Relaxed structures: HfTiS4

In HfTiS4, every Ti atom was replaced by V, Zr or Sn. Each began in the structure of HfTiS4, and the atoms and the lattice relaxed within its symmetry.

HfZrS4 (P21/m), relaxed in PBEsol:
{"group": "P2_1/m", "cell": {"a": 6.884, "b": 3.756, "c": 9.371, "beta": 105.26}, "sites": [["Hf", "2e", 0.0436, 0.75, 0.8168], ["S", "2e", 0.0793, 0.25, 0.6457], ["S", "2e", 0.1723, 0.75, 0.1034], ["S", "2e", 0.3236, 0.25, 0.3954], ["S", "2e", 0.4184, 0.75, 0.8556], ["Zr", "2e", 0.4564, 0.25, 0.6827]]}

HfSnS4 (P21/m), held on the lattice of HfTiS4, relaxed in PBEsol:
{"group": "P2_1/m", "cell": {"a": 6.764, "b": 3.643, "c": 9.159, "beta": 105.2}, "sites": [["Hf", "2e", 0.02, 0.75, 0.8229], ["S", "2e", 0.0395, 0.25, 0.6377], ["S", "2e", 0.1885, 0.75, 0.0988], ["S", "2e", 0.3319, 0.25, 0.3838], ["S", "2e", 0.403, 0.75, 0.8627], ["Sn", "2e", 0.4273, 0.25, 0.6775]]}
